Computed properties of AgCuZn2 (I-4m2)

The starting structure is a calculated one from the Alexandria database (agm003167248).

The geometry is from r2SCAN (our DFT code, 500 eV cutoff) under symmetry constraints. Values from PBEsol (our DFT code) follow a separate relaxation.

Computing times, on virtual CPUs of a shared AMD EPYC server
Method | k-points | One run
r2SCAN (our DFT code) | 15×15×15 | 75 s on 1 CPU
PBEsol (our DFT code) | 15×15×15 | 66 s on 1 CPU
SCAN (GPAW) | 15×15×15 | not given
HSE06 (our DFT code) | 12×12×12 | 57 s on 8 CPUs
HISS+SOC (our DFT code) | 12×12×12 | 3.5 min on 16 CPUs
One run is the wall time to compute the 4-atom cell from scratch, at fixed geometry with those k-points, plus any analysis of its bands, orbitals and charges, which differs between methods.

The plasma energy is the unscreened one, from the bands' slopes on the Fermi surface, which was sampled on a fine grid of its own, and not on the k-mesh. It is not the plasmon's energy, which is shifted by transitions between bands. Among metals that have been measured, Drude fits to optical data mostly come within 10% of such values for simple and noble metals. They are up to about 40% lower for transition metals and their compounds, and lower still for strongly correlated ones. The mean over directions is a root mean square. The product ρλ of resistivity and mean free path follows from the Fermi surface alone, which was sampled on a fine grid of its own, and not on the k-mesh. It assumes one mean free path λ for all electrons, and gives neither ρ nor λ by itself. The smaller it is, the less resistivity a thin film's or wire's surfaces add. As a guide to real films it is rough: among metals that have been measured, fits to resistivity against thickness match it for some, and are larger for most, at times tenfold. The mean over directions is a harmonic one, and can be far from the value in any one direction: here the values in the basal plane and along c differ by a factor of up to 1.6.

The crystal is tetragonal, I-4m2 (No. 119), with a = 3.729 Å, c = 8.083 Å. Its sites are Cu 2a (0, 0, 0); Zn 2b (0, 0, 1/2), 2c (0, 1/2, 1/4); Ag 2d (1/2, 0, 1/4).

At 0 K, PBEsol finds an imaginary vibration in a supercell of 500 atoms, which may only come from too few k-points.

Property | Method and value
Formation energy (eV/atom) | r2SCAN gives −0.026, PBEsol gives −0.050
Volume per atom (Å³) | r2SCAN gives 14.05, PBEsol gives 13.81
Drude plasma energy (mean over directions), in eV | r2SCAN gives 8.69, PBEsol gives 8.51
Resistivity times mean free path, ρλ (mean over directions), in 10⁻¹⁶ Ω m² | r2SCAN gives 8.93, PBEsol gives 8.88

It has no band gap in r2SCAN. It has none in HSE06 or HISS+SOC either. BEEF-vdW in the program VASP disagrees on the volume per atom, giving 15.19 Å³.